Relaxed structures: WMoC2

The amount of P in WMoC2 was varied, by putting it in place of one C atom (next to 4 Mo and 2 W) in cells of 32, 16 and 8 atoms. In each cell the atoms and the lattice relaxed.

P substituting for C (next to 4 Mo and 2 W) in WMoC2 (Pmm2), 6.25% P, relaxed in PBEsol (GPAW):
{"group": "Fmm2", "cell": {"a": 11.365, "b": 11.675, "c": 10.098}, "sites": [["C", "4a", 0, 0, 0.5019], ["C", "8b", 0.25, 0.25, 0.0016], ["C", "8c", 0, 0.1242, 0.2511], ["C", "8c", 0, 0.1271, 0.7484], ["C", "8c", 0, 0.2489, 0.4994], ["C", "8d", 0.2495, 0, 0.5015], ["C", "16e", 0.2495, 0.1265, 0.7486], ["Mo", "16e", 0.1245, 0.1245, 0.4182], ["Mo", "16e", 0.1296, 0.1313, 0.9129], ["P", "4a", 0, 0, 0.9975], ["W", "8d", 0.1243, 0, 0.6669], ["W", "8d", 0.1293, 0, 0.1747], ["W", "16e", 0.1246, 0.2491, 0.1654]]}

P substituting for C (next to 4 Mo and 2 W) in WMoC2 (Pmm2), 12.5% P, relaxed in PBEsol (GPAW):
{"group": "Fmm2", "cell": {"a": 5.882, "b": 11.469, "c": 10.174}, "sites": [["C", "4a", 0, 0, 0.4995], ["C", "8b", 0.25, 0.25, 0.2482], ["C", "8c", 0, 0.2488, 0.0026], ["C", "8d", 0.2474, 0, 0.25], ["Mo", "16e", 0.2389, 0.1294, 0.4143], ["P", "4a", 0, 0, 0.997], ["W", "8c", 0, 0.1242, 0.6662], ["W", "8c", 0, 0.129, 0.1729]]}

P substituting for C (next to 4 Mo and 2 W) in WMoC2 (Pmm2), 25% P, relaxed in PBEsol (GPAW):
8
Lattice="2.9127 -2.9709 0 2.9127 2.9709 0 -2.9127 0 5.2015" pbc="T T T"
C 2.913 0 0.021
Mo 1.456 -1.485 0.943
Mo 1.456 1.485 0.943
C 2.913 -1.45 2.609
C 2.913 1.45 2.609
W -1.399 0 3.395
W 1.399 0 3.395
P 2.913 0 5.157

P substituting for C (next to 4 Mo and 2 W) in WMoC2 (Pmm2), 25% P, relaxed in PBE (ABINIT):
8
Lattice="2.9337 -2.9995 0 2.9337 2.9995 0 -2.9337 0 5.2515" pbc="T T T"
C 2.934 0 0.022
Mo 1.467 -1.5 0.952
Mo 1.467 1.5 0.952
C 2.934 -1.465 2.634
C 2.934 1.465 2.634
W -1.41 0 3.427
W 1.41 0 3.427
P 2.934 0 5.207
